Relaxed structures: VCoNiSi3

Films of VCoNiSi3 with (11-20) faces were cut to different thicknesses. Each has the bulk's composition, and bare surfaces. Indices refer to the conventional cell of the ordered crystal (R3m). The in-plane lattice was held at the bulk's, and all atoms relaxed.

The (11-20) surface of VCoNiSi3 (R3m), 3.8 Å film, relaxed in PBEsol (Quantum ESPRESSO):
12
Lattice="6.6197 0.0007 0 -2.1561 6.177 0 0 0 14.8899" pbc="T T F"
V 5.565 0.752 6.531
Ni 5.524 3.124 6.496
Si -1.082 5.479 6.466
Si 1.002 3.9 6.592
Co 1.172 6.16 6.587
Si 3.442 2.206 6.669
Si 2.364 5.294 8.221
Si 2.08 0.812 8.298
Co 2.25 3.071 8.303
Ni 6.602 0.036 8.394
Si -0.004 2.391 8.424
V 4.487 3.841 8.359

The (11-20) surface of VCoNiSi3 (R3m), 5.7 Å film, relaxed in PBEsol (Quantum ESPRESSO):
18
Lattice="6.6197 0.0007 0 -2.1561 6.177 0 0 0 16.7798" pbc="T T F"
V 5.529 0.723 6.448
Si -1.065 5.463 6.496
Ni -1.051 3.088 6.578
Si 1.054 3.903 6.564
Co 1.159 6.166 6.575
Si 3.451 2.217 6.657
Ni 6.509 0.062 8.39
Si 2.154 0.744 8.39
Si 0.077 2.344 8.39
Co 2.264 3.093 8.39
V 4.415 3.918 8.39
Si 2.211 5.408 8.39
Si 3.451 2.217 10.122
Ni -1.051 3.088 10.202
Si 1.054 3.903 10.215
Co 1.159 6.166 10.205
V 5.529 0.723 10.332
Si -1.065 5.463 10.283

The (11-20) surface of VCoNiSi3 (R3m), 7.6 Å film, relaxed in PBEsol (Quantum ESPRESSO):
24
Lattice="6.6197 0.0007 0 -2.1561 6.177 0 0 0 18.6697" pbc="T T F"
V 5.544 0.704 6.473
Ni -1.067 3.081 6.534
Si -1.047 5.467 6.507
Si 3.428 2.205 6.631
Si 1.051 3.894 6.561
Co 1.181 6.154 6.572
V 4.403 3.895 8.326
Ni 6.569 0.05 8.427
Si 2.206 0.763 8.391
Si 0.037 2.354 8.376
Co 2.244 3.089 8.392
Si 2.232 5.41 8.397
Ni 5.491 3.139 10.243
Co 3.322 0.001 10.278
V 5.481 0.806 10.344
Si 3.31 2.321 10.273
Si 1.128 3.851 10.278
Si -1.041 5.443 10.294
Si 2.35 5.294 12.039
Si 2.129 0.806 12.109
Co 2.259 3.065 12.097
Ni -2.145 6.17 12.135
Si 0.031 2.378 12.163
V 4.466 3.793 12.197
